Relaxed structures from a DFT study of interstitial Mn in Si3N4 (P63/m)

They can include metastable forms and reference structures, such as a clean host or a free molecule. Learned potentials proposed many of the starting structures, and made any amorphous part.

A periodic cell (MnN96Si72, atomic moments summing to 3 μB), relaxed in r2SCAN:
169
Lattice="0 13.1731 0 11.4083 6.5866 0 -3.8028 6.5866 -11.6244" pbc="T T T"
N -2.431 8.555 -10.883
N 1.014 11.002 -10.907
N 3.798 10.975 -10.892
Si 5.388 11.649 -10.88
Si -2.212 11.656 -10.905
Si 2.42 12.016 -10.905
N -2.387 13.38 -10.907
N 5.215 13.377 -10.883
N 1.374 15.138 -10.907
Si -0.208 15.847 -10.904
Si 7.395 15.856 -10.88
N -2.784 17.587 -10.883
N 0.005 17.561 -10.892
N 4.816 17.589 -10.897
N 7.605 17.57 -10.892
Si 1.594 18.243 -10.896
Si -1.374 18.601 -10.88
Si 6.221 18.606 -10.896
N 1.416 19.967 -10.896
N 5.176 21.723 -10.896
Si 3.593 22.432 -10.896
Si 0.208 10.498 -9.456
N -1.375 11.204 -9.455
N 2.393 12.967 -9.455
Si -2.42 14.331 -9.456
Si 2.213 14.691 -9.456
N -1.017 15.349 -9.455
N -1.408 6.379 -9.429
Si -1.592 8.103 -9.433
N 0 8.781 -9.447
N 2.785 8.763 -9.444
N 6.228 11.203 -9.429
Si 5.187 14.33 -9.432
N 3.804 15.369 -9.447
N 6.588 15.351 -9.429
Si 4.012 17.086 -9.444
N 2.428 17.79 -9.444
N 6.196 19.554 -9.444
Si 1.383 20.916 -9.444
Si 6.014 21.278 -9.444
N 7.605 21.956 -9.447
Si 7.814 23.673 -9.433
Si -1.382 5.429 -7.981
N -2.427 8.556 -7.982
Si 3.594 9.26 -7.992
N 1.018 10.995 -8.008
N 3.801 10.978 -7.989
Si -2.21 11.657 -8.004
Si 5.392 11.656 -7.98
Si 2.419 12.017 -8.004
N -2.395 13.381 -8.007
N 5.212 13.38 -7.981
N 1.377 15.144 -8.007
Si -0.208 15.846 -8.004
Si 7.398 15.849 -7.98
N 0.001 17.563 -7.989
N 4.821 17.584 -7.993
N 7.606 17.566 -7.989
Si 1.592 18.242 -7.992
Si 6.223 18.604 -7.992
N 1.41 19.966 -7.993
N 5.178 21.73 -7.993
N 8.623 24.171 -7.982
Si 0.211 10.49 -6.557
N -1.371 11.205 -6.554
N 2.391 12.97 -6.554
Si 2.218 14.697 -6.557
N -1.019 15.346 -6.553
Si 8.979 20.919 -6.557
N -1.415 6.379 -6.53
Si 1.385 7.741 -6.54
Si -1.591 8.104 -6.532
N 0 8.776 -6.545
N 2.789 8.757 -6.54
Si 7.813 10.499 -6.532
N 6.232 11.209 -6.53
Si 5.186 14.33 -6.532
N 6.592 15.345 -6.53
N 3.808 15.371 -6.544
Si 4.013 17.088 -6.54
N 2.43 17.796 -6.54
N 6.189 19.552 -6.54
Si 6.012 21.277 -6.54
N 7.6 21.958 -6.545
N -0.002 4.398 -5.089
Si 1.591 5.071 -5.088
Si -1.385 5.433 -5.079
N 1.411 6.797 -5.085
N 5.181 8.553 -5.085
Si 3.596 9.259 -5.088
N 1.039 10.973 -5.117
N 3.809 10.976 -5.089
N 8.624 10.994 -5.078
Si 5.397 11.656 -5.079
Si 2.427 12.008 -5.11
N 5.209 13.381 -5.078
N 8.984 15.145 -5.078
N 1.385 15.172 -5.117
Si 7.396 15.845 -5.078
Si -0.204 15.857 -5.11
N 4.817 17.583 -5.085
N 7.601 17.56 -5.089
Si 9.187 18.242 -5.11
Si 6.221 18.602 -5.088
N 8.984 19.96 -5.117
Si 0.221 10.524 -3.651
N 2.363 12.956 -3.651
Si 2.184 14.689 -3.651
N -0.993 15.329 -3.651
N 10.04 17.825 -3.65
Si 9.004 20.893 -3.651
N 2.423 4.613 -3.634
N 6.202 6.378 -3.634
Si 1.38 7.75 -3.635
Si 6.022 8.104 -3.635
N 0.003 8.798 -3.634
N 2.784 8.768 -3.634
N 7.618 8.771 -3.634
Si 7.814 10.491 -3.628
N 6.23 11.199 -3.626
N 10.002 12.969 -3.627
Si 5.178 14.334 -3.627
Si 9.824 14.695 -3.628
N 3.788 15.363 -3.634
N 6.584 15.352 -3.626
Si 4.007 17.08 -3.635
Mn -0.001 13.173 -2.906
Si -0.221 2.65 -2.161
N -0.003 4.375 -2.178
Si 1.584 5.065 -2.185
Si 6.23 5.426 -2.185
N 1.406 6.791 -2.186
N 5.179 8.561 -2.186
Si 3.594 9.269 -2.184
N 0.993 11.018 -2.162
N 3.791 10.988 -2.178
N 8.624 10.992 -2.178
Si 5.387 11.656 -2.177
Si 2.405 12.04 -2.162
Si 10.028 12.01 -2.177
N 5.207 13.382 -2.178
N 1.368 15.108 -2.162
N 8.986 15.146 -2.178
Si 7.401 15.853 -2.177
N 4.824 17.581 -2.186
N 7.621 17.57 -2.178
Si 9.224 18.244 -2.161
N 9.046 19.977 -2.161
Si 4.012 3.915 -0.734
N 2.425 4.614 -0.735
N 6.199 6.379 -0.735
Si 1.385 7.741 -0.734
Si 8.982 7.752 -0.702
Si 6.011 8.104 -0.734
N 0.002 8.776 -0.723
N 2.784 8.766 -0.734
N 7.599 8.784 -0.723
N 10.37 8.787 -0.695
Si 0.204 10.489 -0.702
Si 7.812 10.5 -0.724
N 6.228 11.207 -0.727
N 2.425 12.972 -0.695
N 9.997 12.963 -0.727
Si 5.187 14.331 -0.724
Si 2.222 14.691 -0.702
Si 9.817 14.689 -0.724
N 6.591 15.35 -0.727
N 3.807 15.373 -0.723
N 10.023 17.761 -0.695

A periodic cell (MnN96Si72, charge +2, atomic moments summing to 4.7 μB), relaxed in r2SCAN:
169
Lattice="0 13.1731 0 11.4083 6.5866 0 -3.8028 6.5866 -11.6244" pbc="T T T"
N -2.431 8.549 -10.896
N 1.016 10.999 -10.908
N 3.804 10.974 -10.904
Si -2.215 11.656 -10.899
Si 5.388 11.654 -10.88
Si 2.422 12.014 -10.899
N -2.391 13.381 -10.907
N 5.221 13.38 -10.896
N 1.375 15.14 -10.907
Si -0.207 15.85 -10.899
Si 7.398 15.853 -10.88
N -2.789 17.591 -10.896
N 0.003 17.567 -10.903
N 4.825 17.576 -10.899
N 7.602 17.565 -10.904
Si 1.596 18.243 -10.896
Si -1.378 18.599 -10.88
Si 6.219 18.607 -10.896
N 1.401 19.967 -10.899
N 5.183 21.737 -10.899
Si 3.593 22.429 -10.896
Si 0.208 10.5 -9.453
N 2.396 12.965 -9.45
Si -2.419 14.33 -9.453
Si 2.211 14.69 -9.453
N -1.411 6.379 -9.439
Si -1.588 8.104 -9.436
N 0 8.784 -9.45
N 2.785 8.762 -9.446
N -1.379 11.202 -9.45
N 6.229 11.205 -9.438
Si 5.185 14.332 -9.436
N 6.59 15.349 -9.438
N -1.017 15.353 -9.449
N 3.802 15.367 -9.45
Si 4.012 17.085 -9.443
N 2.428 17.79 -9.446
N 6.196 19.554 -9.446
Si 1.382 20.915 -9.443
Si 6.014 21.278 -9.443
N 7.607 21.955 -9.45
Si 7.812 23.67 -9.437
Si -1.384 5.43 -7.984
N -2.424 8.558 -7.987
Si 3.593 9.261 -7.994
N 1.016 10.998 -7.998
N 3.804 10.979 -7.987
Si -2.214 11.656 -8
Si 5.394 11.657 -7.984
Si 2.42 12.014 -8.001
N -2.392 13.381 -7.998
N 5.209 13.382 -7.987
N 1.376 15.141 -7.998
Si -0.207 15.849 -8
Si 7.398 15.846 -7.984
N -0.002 17.564 -7.987
N 4.821 17.584 -7.991
N 7.606 17.563 -7.987
Si 1.592 18.241 -7.994
Si 6.224 18.604 -7.994
N 1.41 19.965 -7.991
N 5.178 21.73 -7.991
N 8.623 24.167 -7.987
Si 0.207 10.493 -6.556
Si 2.217 14.693 -6.556
Si 8.984 20.92 -6.556
N -1.412 6.379 -6.53
Si 1.386 7.739 -6.541
Si -1.588 8.104 -6.538
N 0.004 8.781 -6.533
N 2.781 8.77 -6.537
Si 7.812 10.496 -6.538
N -1.371 11.211 -6.54
N 6.23 11.206 -6.529
N 2.385 12.967 -6.54
Si 5.184 14.333 -6.538
N -1.014 15.342 -6.54
N 6.59 15.348 -6.529
N 3.802 15.372 -6.533
Si 4.013 17.09 -6.541
N 2.423 17.783 -6.538
N 6.205 19.553 -6.538
Si 6.009 21.276 -6.541
N 7.603 21.953 -6.533
N -0.007 4.383 -5.068
Si 1.59 5.061 -5.09
Si -1.388 5.429 -5.083
N 1.414 6.784 -5.085
N 5.169 8.557 -5.085
Si 3.588 9.266 -5.09
N 1.011 11.001 -5.088
N 3.799 10.989 -5.068
N 8.631 10.979 -5.081
Si 5.396 11.661 -5.083
Si 2.421 12.011 -5.106
N 5.192 13.382 -5.081
N 1.376 15.135 -5.087
N 8.993 15.159 -5.081
Si 7.4 15.843 -5.083
Si -0.204 15.851 -5.106
N 4.826 17.592 -5.086
N 7.616 17.562 -5.068
Si 9.192 18.244 -5.106
Si 6.23 18.606 -5.09
N 9.022 19.97 -5.087
Si 0.23 10.436 -3.655
Si 2.255 14.741 -3.655
Si 8.923 20.929 -3.655
N 2.419 4.593 -3.633
N 6.221 6.385 -3.633
Si 1.392 7.726 -3.636
Si 5.995 8.105 -3.636
N -0.002 8.759 -3.625
N 2.769 8.782 -3.633
N 7.587 8.795 -3.625
Si 7.812 10.516 -3.632
N 6.236 11.215 -3.631
N 2.287 12.978 -3.62
N 9.986 12.967 -3.631
Si 5.201 14.323 -3.631
Si 9.804 14.681 -3.631
N -0.974 15.252 -3.619
N 6.595 15.338 -3.631
N 3.824 15.378 -3.625
Si 4.021 17.102 -3.636
N 10.095 17.876 -3.619
Mn 0 13.173 -2.907
Si -0.23 2.737 -2.157
N 0.002 4.414 -2.187
Si 1.605 5.079 -2.181
Si 6.208 5.437 -2.181
N 1.423 6.793 -2.181
N 5.172 8.545 -2.181
Si 3.596 9.245 -2.181
N 3.822 10.965 -2.187
N 8.639 10.978 -2.18
N 0.974 11.095 -2.193
Si 5.414 11.655 -2.176
Si 2.485 12.005 -2.157
Si 10.016 12.034 -2.176
N 5.188 13.375 -2.179
N 1.313 15.056 -2.193
N 8.989 15.166 -2.179
Si 7.387 15.83 -2.176
N 4.814 17.595 -2.181
N 7.585 17.554 -2.187
Si 9.153 18.192 -2.157
N 9.122 19.955 -2.193
Si 4.008 3.917 -0.729
N 2.416 4.601 -0.731
N 6.216 6.378 -0.732
Si 1.388 7.744 -0.729
Si 8.988 7.748 -0.706
Si 6.012 8.099 -0.729
N 0.008 8.791 -0.745
N 2.777 8.781 -0.731
N 7.61 8.771 -0.745
N 10.398 8.759 -0.725
Si 0.204 10.496 -0.706
Si 7.82 10.494 -0.723
N 6.24 11.203 -0.727
N 2.386 12.963 -0.725
N 9.995 12.975 -0.727
Si 5.178 14.327 -0.723
Si 2.216 14.689 -0.706
Si 9.819 14.699 -0.723
N 6.582 15.341 -0.727
N 3.792 15.371 -0.745
N 10.033 17.798 -0.725

A periodic cell (MnN96Si72, charge -4, atomic moments summing to 1 μB), relaxed in r2SCAN:
169
Lattice="0 13.1731 0 11.4083 6.5866 0 -3.8028 6.5866 -11.6244" pbc="T T T"
N -2.43 8.529 -10.891
N 0.983 11.01 -10.903
N 3.78 10.989 -10.902
Si -2.191 11.639 -10.91
Si 5.385 11.649 -10.907
Si 2.392 12.026 -10.908
N -2.109 13.344 -10.852
N 5.178 13.372 -10.87
N 1.398 15.183 -10.876
Si 7.404 15.845 -10.901
Si -0.187 15.925 -10.861
N -2.803 17.608 -10.907
N 4.83 17.562 -10.878
N 7.602 17.566 -10.88
Si 1.619 18.273 -10.89
Si -1.389 18.598 -10.9
Si 6.219 18.604 -10.896
N 1.442 19.991 -10.888
N 5.133 21.713 -10.898
Si 3.578 22.441 -10.909
N 0.036 17.629 -10.826
N 6.233 11.192 -9.451
Si -2.347 14.332 -9.494
Si 6.029 21.281 -9.485
N 7.635 21.933 -9.464
Si 7.828 23.655 -9.472
N -1.413 6.384 -9.44
Si -1.59 8.104 -9.434
N 0.005 8.772 -9.438
N 2.772 8.794 -9.447
Si 0.202 10.489 -9.442
N -1.399 11.123 -9.426
N 2.373 12.972 -9.444
Si 5.187 14.333 -9.436
Si 2.209 14.698 -9.436
N 6.596 15.346 -9.439
N -0.995 15.413 -9.405
N 3.806 15.368 -9.41
Si 4.017 17.084 -9.433
N 2.448 17.809 -9.433
N 6.205 19.551 -9.437
Si 1.395 20.923 -9.43
Si -1.377 5.436 -7.992
N -2.424 8.549 -7.976
Si 3.612 9.283 -8.019
N 1.009 11.001 -7.989
N 3.814 11 -8.022
Si -2.202 11.651 -7.994
Si 5.408 11.659 -8.001
Si 2.414 12.018 -7.993
N -2.359 13.381 -8.008
N 5.228 13.384 -7.985
N 1.381 15.148 -7.977
Si -0.197 15.87 -7.965
Si 7.407 15.853 -7.988
N 0.013 17.583 -7.967
N 4.825 17.581 -7.977
N 7.607 17.57 -7.983
Si 1.606 18.252 -7.976
Si 6.226 18.607 -7.987
N 1.448 19.979 -7.979
N 5.195 21.741 -8.018
N 8.629 24.17 -8.006
N 2.809 8.832 -6.579
Si 7.828 10.494 -6.553
N 6.253 11.22 -6.551
N 6.573 15.373 -6.55
Si 8.995 20.912 -6.558
Si 6.018 21.288 -6.556
N 7.614 21.953 -6.573
N -1.401 6.379 -6.542
Si 1.455 7.752 -6.493
Si -1.581 8.106 -6.505
N 0.024 8.761 -6.532
Si 0.213 10.484 -6.519
N -1.384 11.184 -6.535
N 2.386 12.969 -6.545
Si 5.194 14.337 -6.535
Si 2.213 14.69 -6.527
N -1.011 15.351 -6.524
N 3.808 15.359 -6.528
Si 4.007 17.078 -6.525
N 2.411 17.718 -6.548
N 6.18 19.558 -6.538
N 3.839 11.042 -5.159
N -0.002 4.395 -5.088
Si 1.611 5.057 -5.066
Si -1.385 5.432 -5.084
N 1.696 6.763 -5.134
N 5.203 8.596 -5.112
Si 3.618 9.338 -5.122
N 0.995 11.021 -5.084
N 8.633 10.978 -5.104
Si 5.423 11.681 -5.091
Si 2.412 12.009 -5.084
N 5.247 13.401 -5.086
N 1.372 15.117 -5.076
N 8.932 15.124 -5.091
Si -0.204 15.847 -5.066
Si 7.38 15.854 -5.084
N 4.789 17.598 -5.068
N 7.581 17.575 -5.089
Si 9.187 18.235 -5.08
Si 6.197 18.615 -5.073
N 8.983 19.958 -5.114
N 7.631 8.793 -3.674
N 2.767 8.966 -3.749
N 9.908 12.951 -3.656
Si 8.972 20.895 -3.65
N 2.359 4.538 -3.608
N 6.169 6.414 -3.638
Si 6.029 8.152 -3.637
N -0.114 8.791 -3.626
Si 0.195 10.423 -3.611
Si 7.833 10.513 -3.627
N 6.253 11.229 -3.644
N 2.421 12.938 -3.631
Si 5.173 14.329 -3.621
Si 2.212 14.652 -3.621
Si 9.775 14.701 -3.574
N -1.005 15.26 -3.648
N 3.787 15.355 -3.626
N 6.528 15.397 -3.647
Si 3.952 17.089 -3.608
N 10.02 17.84 -3.633
Si 1.96 7.43 -3.446
Si -0.218 2.543 -2.173
N -0.068 4.204 -2.172
Si 1.379 5.186 -2.178
Si 6.159 5.471 -2.178
N 3.217 7.129 -2.184
Mn 0.25 7.205 -2.182
N 5.336 8.727 -2.181
Si 3.588 8.998 -2.18
N 3.812 10.913 -2.179
N 0.992 11.015 -2.182
N 8.633 10.991 -2.179
Si 5.363 11.604 -2.178
Si 2.446 11.938 -2.179
Si 10.117 11.998 -2.177
N 5.22 13.365 -2.177
N 1.359 15.033 -2.173
N 8.825 15.141 -2.182
Si 7.315 15.903 -2.183
N 4.809 17.558 -2.175
N 7.555 17.614 -2.181
Si 9.176 18.248 -2.181
N 8.971 19.977 -2.179
Si 1.962 7.427 -0.917
Si 0.196 10.425 -0.753
Si 9.775 14.701 -0.789
Si 3.951 3.917 -0.74
N 2.358 4.537 -0.745
N 6.168 6.413 -0.718
Si 8.971 7.723 -0.71
Si 6.028 8.151 -0.725
N 10.405 8.672 -0.696
N -0.116 8.794 -0.744
N 7.63 8.793 -0.685
Si 7.831 10.514 -0.731
N 6.253 11.23 -0.712
N 2.421 12.939 -0.727
N 9.907 12.95 -0.698
Si 5.173 14.33 -0.73
Si 2.212 14.653 -0.725
N 3.787 15.356 -0.724
N 6.528 15.397 -0.72
N 10.022 17.843 -0.728
N 2.769 8.961 -0.611

A periodic cell (MnN96Si72, charge +1, atomic moments summing to 3.8 μB), relaxed in r2SCAN:
169
Lattice="0 13.1731 0 11.4083 6.5866 0 -3.8028 6.5866 -11.6244" pbc="T T T"
N -2.426 8.555 -10.897
N 1.016 10.996 -10.893
N 3.802 10.978 -10.899
Si -2.212 11.654 -10.886
Si 5.394 11.655 -10.896
Si 2.42 12.015 -10.886
N -2.392 13.379 -10.893
N 5.211 13.38 -10.897
N 1.375 15.14 -10.893
Si -0.209 15.847 -10.885
Si 7.397 15.845 -10.895
N -2.786 17.581 -10.897
N -0.002 17.562 -10.898
N 4.821 17.584 -10.899
N 7.607 17.563 -10.899
Si 1.59 18.239 -10.897
Si -1.385 18.602 -10.896
Si 6.224 18.603 -10.898
N 1.41 19.963 -10.899
N 5.176 21.728 -10.9
Si 3.592 22.434 -10.898
N -1.409 6.378 -9.444
Si -1.592 8.103 -9.443
N 0 8.78 -9.443
N 2.784 8.762 -9.446
Si 0.208 10.497 -9.438
N -1.376 11.204 -9.437
N 6.229 11.201 -9.445
N 2.391 12.965 -9.438
Si -2.421 14.329 -9.438
Si 5.185 14.328 -9.443
Si 2.212 14.69 -9.438
N -1.017 15.348 -9.437
N 6.587 15.349 -9.445
N 3.802 15.367 -9.444
Si 4.011 17.084 -9.448
N 2.426 17.788 -9.445
N 6.196 19.552 -9.446
Si 1.382 20.915 -9.448
Si 6.013 21.277 -9.448
N 7.604 21.954 -9.444
Si 7.814 23.671 -9.443
Si -1.382 5.43 -7.992
N -2.429 8.555 -7.991
Si 3.594 9.26 -7.998
N 1.016 10.994 -7.986
N 3.801 10.976 -7.986
Si -2.212 11.655 -7.985
Si 5.394 11.652 -7.992
Si 2.418 12.015 -7.986
N -2.395 13.38 -7.985
N 5.213 13.377 -7.991
N 1.377 15.141 -7.985
Si -0.208 15.845 -7.985
Si 7.395 15.846 -7.992
N 0.001 17.562 -7.985
N 4.819 17.581 -7.993
N 7.605 17.564 -7.986
Si 1.591 18.241 -7.997
Si 6.222 18.601 -7.997
N 1.41 19.966 -7.993
N 5.178 21.727 -7.993
N 8.624 24.17 -7.991
N -1.404 6.38 -6.538
Si 1.374 7.745 -6.548
Si -1.597 8.103 -6.539
N -0.005 8.781 -6.535
N 2.785 8.756 -6.541
Si 0.205 10.497 -6.537
Si 7.816 10.502 -6.539
N -1.377 11.206 -6.53
N 6.227 11.197 -6.538
N 2.389 12.962 -6.53
Si 5.187 14.323 -6.54
Si 2.213 14.687 -6.536
N -1.014 15.347 -6.529
N 3.804 15.362 -6.536
N 6.583 15.352 -6.538
Si 4.013 17.075 -6.547
N 2.433 17.794 -6.539
N 6.187 19.554 -6.54
Si 8.988 20.918 -6.536
Si 6.02 21.28 -6.548
N 7.606 21.957 -6.535
N 0.011 4.389 -5.071
Si 1.591 5.071 -5.102
Si -1.375 5.435 -5.086
N 1.385 6.798 -5.081
N 5.193 8.573 -5.08
Si 3.596 9.26 -5.104
N 1.02 10.983 -5.08
N 3.796 10.967 -5.072
N 8.631 11.003 -5.087
Si 5.395 11.645 -5.086
Si 2.416 12.011 -5.082
N 5.214 13.368 -5.087
N 1.384 15.15 -5.08
N 8.97 15.145 -5.087
Si -0.203 15.845 -5.082
Si 7.387 15.85 -5.087
N 4.831 17.553 -5.082
N 7.6 17.573 -5.072
Si 9.194 18.246 -5.082
Si 6.218 18.599 -5.102
N 9.003 19.969 -5.08
N -1.003 2.169 -3.629
N 2.498 4.705 -3.629
N 6.084 6.394 -3.629
Mn 3.797 6.61 -3.579
Si 1.303 7.75 -3.632
Si 6.06 8.164 -3.632
N 2.826 8.658 -3.629
N -0.029 8.805 -3.631
N 7.639 8.792 -3.631
Si 0.197 10.519 -3.629
Si 7.829 10.516 -3.633
N 6.231 11.19 -3.632
N 2.38 12.955 -3.629
N 10.009 12.973 -3.632
Si 5.192 14.306 -3.632
Si 2.198 14.67 -3.629
Si 9.792 14.695 -3.632
N 3.795 15.332 -3.63
N 6.576 15.352 -3.632
Si 4.042 17.015 -3.632
N 10.029 17.806 -3.629
Si 9.011 20.913 -3.629
Si -0.205 2.671 -2.175
N 0.008 4.389 -2.188
Si 1.587 5.067 -2.157
Si 6.224 5.425 -2.157
N 1.394 6.797 -2.182
N 5.189 8.565 -2.183
Si 3.595 9.263 -2.155
N 1.021 10.983 -2.179
N 3.797 10.969 -2.187
N 8.63 11.004 -2.178
Si 5.396 11.646 -2.178
Si 2.416 12.013 -2.175
Si 10.031 12.022 -2.178
N 5.215 13.368 -2.177
N 8.97 15.144 -2.177
N 1.383 15.151 -2.178
Si 7.388 15.848 -2.178
N 4.825 17.565 -2.182
N 7.601 17.571 -2.187
Si 9.196 18.246 -2.175
N 9.002 19.968 -2.178
Si 4.011 3.904 -0.714
N 2.43 4.619 -0.72
N 6.191 6.38 -0.719
Si 1.376 7.746 -0.713
Si 8.987 7.744 -0.721
Si 6.019 8.106 -0.714
N -0.004 8.78 -0.729
N 2.784 8.759 -0.718
N 7.605 8.784 -0.729
N 10.393 8.76 -0.727
Si 0.206 10.496 -0.722
Si 7.816 10.502 -0.726
N 6.226 11.196 -0.727
N 2.39 12.964 -0.728
N 10.006 12.966 -0.727
Si 5.187 14.324 -0.726
Si 2.213 14.689 -0.721
Si 9.811 14.689 -0.726
N 3.805 15.364 -0.728
N 6.583 15.354 -0.726
N 10.032 17.792 -0.728

A periodic cell (MnN96Si72, charge -3, atomic moments summing to 3.4 μB), relaxed in r2SCAN:
169
Lattice="0 13.1731 0 11.4083 6.5866 0 -3.8028 6.5866 -11.6244" pbc="T T T"
Si 7.41 15.844 -10.965
N -2.398 8.574 -10.858
N 1.029 11.012 -10.888
N 3.807 10.99 -10.914
Si -2.206 11.668 -10.901
Si 5.394 11.683 -10.914
Si 2.426 12.034 -10.91
N -2.388 13.398 -10.891
N 5.208 13.399 -10.91
N 1.37 15.148 -10.92
Si -0.215 15.854 -10.883
N -2.795 17.607 -10.903
N -0.01 17.569 -10.881
N 4.812 17.621 -10.894
N 7.617 17.572 -10.892
Si 1.582 18.238 -10.897
Si -1.382 18.615 -10.892
Si 6.237 18.61 -10.908
N 1.429 19.965 -10.893
N 5.189 21.741 -10.898
Si 3.607 22.446 -10.907
N 2.792 8.772 -9.459
N 6.22 11.209 -9.462
N 2.403 12.98 -9.46
Si 5.204 14.349 -9.464
Si 2.219 14.709 -9.477
N 3.814 15.382 -9.475
N 6.61 15.361 -9.464
Si 4.017 17.101 -9.454
N 6.209 19.567 -9.45
N 7.61 21.973 -9.45
Si 7.811 23.691 -9.45
N -1.394 6.388 -9.436
Si -1.581 8.113 -9.424
N 0.012 8.793 -9.422
Si 0.212 10.512 -9.443
N -1.367 11.227 -9.44
Si -2.409 14.349 -9.436
N -1.006 15.358 -9.423
N 2.426 17.794 -9.445
Si 1.389 20.922 -9.448
Si 6.023 21.289 -9.446
Si -1.371 5.432 -7.982
N -2.414 8.571 -7.98
Si 3.59 9.272 -8
N 1.015 11.017 -7.992
N 3.793 10.986 -8.02
N 8.609 11.032 -8.009
Si -2.209 11.684 -7.99
Si 5.384 11.661 -8.005
Si 2.42 12.033 -8.004
N -2.406 13.4 -7.99
N 5.235 13.385 -8.014
N 1.401 15.157 -8.039
Si 7.411 15.859 -8.01
N 0.007 17.566 -7.99
N 4.831 17.603 -8.007
N 7.613 17.579 -7.992
Si 1.595 18.243 -7.987
Si 6.231 18.62 -7.998
N 1.419 19.976 -7.996
N 5.171 21.733 -7.999
Si -0.2 15.839 -7.927
N 2.758 8.797 -6.557
N 6.19 11.193 -6.561
N 2.409 12.984 -6.565
Si 5.224 14.324 -6.553
Si 2.278 14.726 -6.604
N 3.878 15.377 -6.623
Si 4.025 17.091 -6.553
N 2.457 17.822 -6.551
N -1.376 6.396 -6.546
Si 1.378 7.744 -6.536
Si -1.584 8.104 -6.531
N 0.002 8.796 -6.534
Si 0.208 10.512 -6.538
Si 7.798 10.541 -6.545
N -1.373 11.224 -6.538
N -1 15.345 -6.501
N 6.626 15.341 -6.55
N 6.184 19.565 -6.546
Si 9.002 20.959 -6.525
Si 6.01 21.296 -6.533
N 7.595 21.988 -6.55
N 8.546 11.141 -5.151
N 1.551 15.306 -5.231
N -0.003 4.376 -5.093
Si 1.566 5.032 -5.088
Si -1.367 5.406 -5.092
N 1.424 6.791 -5.091
N 5.101 8.529 -5.112
Si 3.558 9.298 -5.094
N 1.024 11.007 -5.091
N 3.795 11.01 -5.086
Si 5.431 11.64 -5.056
Si 2.42 12.065 -5.089
N 5.224 13.381 -5.094
N 8.993 15.148 -5.082
Si 7.408 15.845 -5.088
N 4.83 17.576 -5.101
N 7.601 17.562 -5.091
Si 9.177 18.272 -5.093
Si 6.218 18.606 -5.095
N 8.914 19.97 -5.107
Si -0.19 15.733 -4.819
N 2.448 4.642 -3.633
N 6.113 6.353 -3.64
Si 1.379 7.733 -3.633
Si 5.909 8.08 -3.643
N 7.449 8.704 -3.644
N 0.002 8.789 -3.633
N 2.755 8.795 -3.635
N 9.687 9.396 -3.627
Si 8.061 10.335 -3.636
Si 0.209 10.505 -3.636
N 6.269 11.157 -3.639
N 2.308 13.026 -3.636
N 10.022 12.968 -3.635
Mn 0.114 13.658 -3.626
Si 5.174 14.338 -3.64
Si 9.826 14.673 -3.633
Si 2.126 14.875 -3.637
N 6.6 15.342 -3.64
N 3.822 15.389 -3.637
Si 4.02 17.093 -3.636
N 10.018 17.791 -3.638
Si 8.966 20.985 -3.638
Si -0.193 2.567 -2.449
N -0.003 4.38 -2.171
Si 1.567 5.035 -2.177
Si 6.217 5.432 -2.186
N 1.424 6.793 -2.175
N 8.919 6.797 -2.169
N 5.102 8.53 -2.174
Si 3.558 9.297 -2.175
N 1.023 11.009 -2.181
N 3.795 11.009 -2.188
Si 5.431 11.638 -2.222
Si 10.041 11.996 -2.176
Si 2.421 12.064 -2.182
N 5.222 13.379 -2.187
N 8.993 15.147 -2.183
Si 7.409 15.844 -2.193
N 4.829 17.575 -2.171
N 7.6 17.561 -2.188
Si 9.176 18.272 -2.185
N 8.544 11.15 -2.124
N 1.549 15.306 -2.042
Si 9.007 7.787 -0.75
Si 6.013 8.125 -0.754
N 10.413 8.761 -0.766
Si 4.022 3.917 -0.719
N 2.456 4.653 -0.713
N 6.185 6.392 -0.736
Si 1.378 7.748 -0.729
N 0 8.799 -0.729
N 2.758 8.798 -0.712
N 7.599 8.815 -0.738
Si 0.208 10.514 -0.733
Si 7.8 10.543 -0.732
N 6.191 11.191 -0.717
N 2.409 12.983 -0.707
N 10.034 12.985 -0.72
Si 5.221 14.32 -0.729
Si 2.277 14.724 -0.67
Si 9.825 14.692 -0.73
N 6.625 15.336 -0.733
N 3.877 15.375 -0.651
N 10.031 17.808 -0.739
